Relaxed structures: PtZnAl

In PtZnAl, every Pt atom was replaced by Co, Pd or Au. Each began in the structure of PtZnAl, and the atoms and the lattice relaxed within its symmetry.

PtZnAl (F-43m), relaxed in PBEsol (VASP):
{"group": "F-43m", "cell": {"a": 5.882}, "sites": [["Al", "4c", 0.25, 0.25, 0.25], ["Pt", "4a", 0, 0, 0], ["Zn", "4d", 0.25, 0.25, 0.75]]}

AuZnAl (F-43m), held on the lattice of PtZnAl, relaxed in PBEsol (VASP):
{"group": "F-43m", "cell": {"a": 5.882}, "sites": [["Al", "4c", 0.25, 0.25, 0.25], ["Au", "4a", 0, 0, 0], ["Zn", "4d", 0.25, 0.25, 0.75]]}
